Relaxed structures: WCrNi

Superlattices of WCrNi and MoCrNi were built with (001) interfaces. Each has n planes of W and then n of Mo, and n was varied. Each stands free: its atoms and lattice relaxed, so the two kinds of layer share one in-plane lattice. The two pure crystals are given unstrained, in the same structure.

MoWCr2Ni2 (Imm2), 1 + 1 superlattice, relaxed in PBEsol (VASP):
{"group": "Imm2", "cell": {"a": 4.562, "b": 4.74, "c": 6.789}, "sites": [["Cr", "4c", 0.2483, 0.5, 0.2504], ["Mo", "2b", 0, 0.5, 0.6298], ["Ni", "4d", 0, 0.2506, 0.9991], ["W", "2a", 0, 0, 0.3713]]}

MoWCr2Ni2 (Pmma), 2 + 2 superlattice, relaxed in PBEsol (VASP):
{"group": "Pmma", "cell": {"a": 4.563, "b": 4.741, "c": 6.787}, "sites": [["Cr", "2a", 0, 0, 0], ["Cr", "2d", 0, 0.5, 0.5], ["Mo", "2e", 0.25, 0, 0.6206], ["Ni", "4k", 0.25, 0.2511, 0.2492], ["W", "2f", 0.25, 0.5, 0.8794]]}

MoCrNi (Imma), relaxed in PBEsol (VASP):
{"group": "Imma", "cell": {"a": 4.56, "b": 4.735, "c": 6.792}, "sites": [["Cr", "4c", 0.25, 0.25, 0.25], ["Mo", "4e", 0, 0.25, 0.6297], ["Ni", "4a", 0, 0, 0]]}
